Relaxed structures: HfZrSe2Te2

One point defect at a time was put into HfZrSe2Te2: Se vacancy; Te vacancy; Zr vacancy. The perfect cell has 24 atoms. Its lattice was held, and the atoms relaxed.

HfZrSe2Te2 (P2/m), relaxed in PBEsol (Quantum ESPRESSO):
{"group": "P2/m", "cell": {"a": 6.504, "b": 3.8, "c": 6.559, "beta": 92.13}, "sites": [["Hf", "1a", 0, 0, 0], ["Se", "2m", 0.2364, 0, 0.6777], ["Te", "2n", 0.2855, 0.5, 0.1754], ["Zr", "1f", 0, 0.5, 0.5]]}

A neutral Se vacancy in HfZrSe2Te2 (P2/m), 24-atom cell, spin-polarized, relaxed in PBEsol (Quantum ESPRESSO):
23
Lattice="-6.3738 0 6.4442 6.6327 0 6.6717 -6.5032 7.5994 -0.1138" pbc="T T T"
Hf 0.175 0 0.31
Te -1.828 1.825 1.063
Se -4.862 3.941 1.953
Se 1.689 0 2.294
Zr -6.507 5.753 3.264
Zr -0.004 1.846 3.378
Se -1.501 3.827 4.361
Se -1.55 0 4.495
Te -4.603 1.842 5.289
Te -4.573 5.698 5.342
Te 1.93 1.901 5.455
Hf -6.413 3.715 6.359
Hf 0.09 3.885 6.472
Hf 0.098 0 6.592
Te -8.2 5.662 7.607
Te -1.698 5.775 7.621
Te -1.697 1.937 7.721
Se -4.733 3.659 8.511
Se 1.621 0 8.799
Zr -6.165 5.43 9.526
Zr 0.338 2.169 9.639
Se -1.371 3.773 10.919
Te -4.473 5.758 11.847

A neutral Te vacancy in HfZrSe2Te2 (P2/m), 24-atom cell, relaxed in PBEsol (Quantum ESPRESSO):
23
Lattice="-6.3738 0 6.4442 6.6327 0 6.6717 -6.5032 7.5994 -0.1138" pbc="T T T"
Te -1.916 1.9 0.962
Se -4.939 3.825 1.983
Se 1.603 0.059 2.147
Zr -0.076 1.9 2.959
Zr -6.396 5.791 3.244
Se -1.356 0.102 4.464
Se -1.356 3.698 4.464
Te -4.471 1.9 5.253
Te -4.503 5.772 5.38
Hf -6.307 0.028 6.356
Hf -6.307 3.772 6.356
Hf -6.53 7.367 6.616
Hf -0.027 4.032 6.73
Te -1.675 1.9 7.636
Te -8.258 5.576 7.652
Te -1.755 5.823 7.765
Se -4.809 7.574 8.541
Se -4.771 3.741 8.592
Zr 0.202 1.9 9.822
Zr -6.266 5.608 9.802
Se -7.804 7.587 10.853
Se -1.301 3.812 10.967
Te -4.373 5.627 11.938

A neutral Zr vacancy in HfZrSe2Te2 (P2/m), 24-atom cell, relaxed in PBEsol (Quantum ESPRESSO):
{"group": "C2/m", "cell": {"a": 13.008, "b": 15.199, "c": 9.064, "beta": 133.68}, "sites": [["Hf", "8j", 0.2445, 0.3736, 0.9988], ["Se", "8j", 0.0097, 0.1189, 0.3094], ["Se", "8j", 0.037, 0.3729, 0.3347], ["Te", "4i", 0.155, 0.5, 0.14], ["Te", "4i", 0.197, 0, 0.1732], ["Te", "8j", 0.1931, 0.247, 0.176], ["Zr", "2d", 0, 0.5, 0.5], ["Zr", "4h", 0, 0.2421, 0.5]]}
